Crystal record: Hf2ZrRu3Ge2Si (Amm2)

This crystal was derived from Hf3Ru3Ge2Si (P-62m) by replacing 33.3% of the Hf by Zr in an ordered pattern.

Method
Our DFT code relaxed the cell in r2SCAN, with our DFT code's soft PAW datasets, plane waves to 500 eV, Gaussian smearing of 0.1 eV. A copy was also relaxed with the hybrid HSE06 (our DFT code) and PBEsol (Quantum ESPRESSO).

Computing times, on virtual CPUs of a shared Intel Xeon server
Method | k-points | One run
r2SCAN (our DFT code) | 5×5×9 | 2.9 min on 1 CPU
r2SCAN (VASP) | 5×5×9 | not given
PBEsol (Quantum ESPRESSO) | 5×5×9 | not given
MVS (VASP) | 5×5×9 | not given
r2SCAN+SOC (our DFT code) | 5×5×9 | 3 min on 4 CPUs
HSE06 (our DFT code) | 5×5×9 | 3.1 min on 8 CPUs
HISS (our DFT code) | 5×5×9 | 3.6 min on 8 CPUs
One run is the wall time to compute the 9-atom cell from scratch, at fixed geometry with those k-points, plus any analysis of its bands, orbitals and charges, which differs between methods.

A machine-learned potential finds that this structure, once disturbed, distorts and gains at least 8 meV per atom. HSE06 tends to make a metal's bands too wide and its moments too large, so a GGA is often nearer to measurement. The density of states is a broadened average over interpolated bands, and can be 20% or more from the value at the Fermi level itself.

Structure
data_Hf2ZrRu3Ge2Si
_symmetry_space_group_name_H-M 'Amm2'
_symmetry_Int_Tables_number 38
_cell_length_a 3.665
_cell_length_b 11.672
_cell_length_c 6.737
_cell_angle_alpha 90
_cell_angle_beta 90
_cell_angle_gamma 90
loop_
_atom_site_label
_atom_site_fract_x
_atom_site_fract_y
_atom_site_fract_z
Si1 0 0 0.9991
Ge1 0.5 0.3326 0.0003
Ru1 0.5 0 0.7594
Ru2 0.5 0.1208 0.1196
Zr1 0 0 0.4099
Hf1 0 0.2955 0.2958

Properties
Formation energy (eV/atom): r2SCAN gives −0.912, HSE06 gives −1.012, PBEsol gives −0.900
Volume per atom (Å³): r2SCAN gives 16.01, HSE06 gives 15.89, PBEsol gives 15.72
Density of states within 0.4 eV of E_F (states/eV per atom): r2SCAN gives 0.42, HSE06 gives 0.31, PBEsol gives 0.46

It has no band gap in r2SCAN, and the states at the Fermi level are mainly Ru d and Hf d. It has none in HSE06 or HISS either.

Stability
At 0 K, the machine-learned potential MACE-MPA-0 finds it unstable, with imaginary vibration in a supercell of 72 atoms (down to 83i cm⁻¹).